Relaxed structures: MnNi3Ga

Films of MnNi3Ga were cut with (001), (010) or (110) faces. Each has the bulk's composition, and bare surfaces. Indices refer to the conventional cell of the ordered crystal (C2/c). The in-plane lattice was held at the bulk's, and all atoms relaxed.

MnNi3Ga (C2/c), spin-polarized, relaxed in r2SCAN (doubtful):
{"group": "C2/c", "cell": {"a": 4.219, "b": 13.339, "c": 4.222, "beta": 102.1}, "sites": [["Ga", "4e", 0, 0.3541, 0.75], ["Mn", "4e", 0, 0.1473, 0.75], ["Ni", "4e", 0, 0.0506, 0.25], ["Ni", "4e", 0, 0.2506, 0.25], ["Ni", "4e", 0, 0.4505, 0.25]]}

The (001) surface of MnNi3Ga (C2/c), 8.2 Å film, spin-polarized, relaxed in PBEsol:
20
Lattice="6.784 -0.0013 0 -1.3282 4.0334 0 0 0 19.1643" pbc="T T F"
Ga 1.032 2.852 6.363
Mn 3.583 3.706 6.419
Ni 0.555 0.432 6.564
Ni 2.948 1.265 6.58
Ni 5.452 2.043 6.611
Ni 2.14 3.777 8.534
Ni 5.914 0.56 8.553
Mn 1.518 1.381 8.556
Ga 4.055 2.203 8.568
Ni -0.276 3.001 8.564
Mn 4.584 0.689 10.608
Ni 0.188 1.51 10.611
Ni 2.634 2.327 10.63
Ni 5.05 3.103 10.6
Ga 0.719 3.901 10.596
Ni 0.649 0.027 12.553
Ni 3.154 0.805 12.584
Ni 5.547 1.638 12.6
Mn 1.19 2.397 12.745
Ga 3.742 3.251 12.802

The (001) surface of MnNi3Ga (C2/c), 8.2 Å film, spin-polarized, relaxed in r2SCAN (doubtful):
20
Lattice="6.997 0.0846 0 -1.3188 4.0049 0 0 0 19.1643" pbc="T T F"
Mn 3.688 3.872 6.316
Ga 1.063 2.994 6.355
Ni 0.561 0.574 6.561
Ni 2.98 1.423 6.57
Ni 5.659 2.251 6.635
Ni 6.064 0.668 8.516
Ga 4.178 2.294 8.54
Ni 2.244 3.844 8.51
Mn 1.584 1.45 8.583
Ni -0.271 3.042 8.589
Mn 4.735 0.691 10.581
Ni 0.255 1.473 10.649
Ni 5.272 3.105 10.575
Ga 0.823 3.852 10.624
Ni 2.757 2.302 10.654
Ni -0.658 3.895 12.529
Ni 3.34 0.718 12.595
Ni 5.759 1.567 12.603
Mn 1.313 2.274 12.849
Ga 3.937 3.152 12.809

The (010) surface of MnNi3Ga (C2/c), 12.9 Å film, spin-polarized, relaxed in PBEsol:
20
Lattice="4.2524 -0.003 0 -1.0912 4.1038 0 0 0 24.6102" pbc="T T F"
Ni 3.189 -0.002 6.582
Ni 0.518 2.051 6.579
Mn 1.063 -0.001 7.735
Ga 2.644 2.05 7.709
Ni 3.189 -0.002 9.092
Ni 0.518 2.051 9.088
Ga 1.063 -0.001 10.425
Mn 2.644 2.05 10.422
Ni 3.189 -0.002 11.646
Ni 0.518 2.051 11.669
Ni 2.644 2.05 12.941
Ni 1.063 -0.001 12.964
Ga 3.189 -0.002 14.186
Mn 0.518 2.051 14.188
Ni 1.063 -0.001 15.518
Ni 2.644 2.05 15.522
Mn 3.189 -0.002 16.875
Ga 0.518 2.051 16.901
Ni 1.063 -0.001 18.029
Ni 2.644 2.05 18.031

The (010) surface of MnNi3Ga (C2/c), 12.9 Å film, spin-polarized, relaxed in r2SCAN:
20
Lattice="4.2193 0.1028 0 -0.9805 4.1021 0 0 0 24.6102" pbc="T T F"
Ni 3.164 0.077 6.396
Ni 0.565 2.077 6.392
Mn 1.055 0.026 7.599
Ga 2.674 2.128 7.561
Ni 3.164 0.077 8.983
Ni 0.565 2.077 8.977
Mn 2.674 2.128 10.337
Ga 1.055 0.026 10.369
Ni 3.164 0.077 11.639
Ni 0.565 2.077 11.637
Ni 1.055 0.026 12.971
Ni 2.674 2.128 12.973
Ga 3.164 0.077 14.241
Mn 0.565 2.077 14.273
Ni 1.055 0.026 15.628
Ni 2.674 2.128 15.633
Mn 3.164 0.077 17.011
Ga 0.565 2.077 17.049
Ni 1.055 0.026 18.214
Ni 2.674 2.128 18.218

The (110) surface of MnNi3Ga (C2/c), 7.8 Å film, spin-polarized, relaxed in PBEsol:
20
Lattice="4.2524 -0.0009 0 -0.5456 6.762 0 0 0 20.4198" pbc="T T F"
Ni 1.153 6.756 6.737
Ga 3.813 1.202 6.813
Ni 1.674 2.398 7.367
Mn 3.769 3.76 7.538
Ni 1.603 4.839 8.124
Ni 3.691 6.1 8.379
Mn 2.185 0.533 8.868
Ni 0.023 1.844 9.208
Ga 2.205 3.085 9.686
Ni 0.036 4.282 9.955
Ni 2.138 5.509 10.465
Ga -0.031 6.706 10.734
Ni 2.698 1.184 11.212
Mn 0.535 2.496 11.552
Ni 2.736 3.69 12.041
Ni 0.572 4.952 12.296
Mn 2.657 6.03 12.882
Ni 1.046 0.631 13.052
Ga 3.159 1.826 13.607
Ni 1.021 3.035 13.683
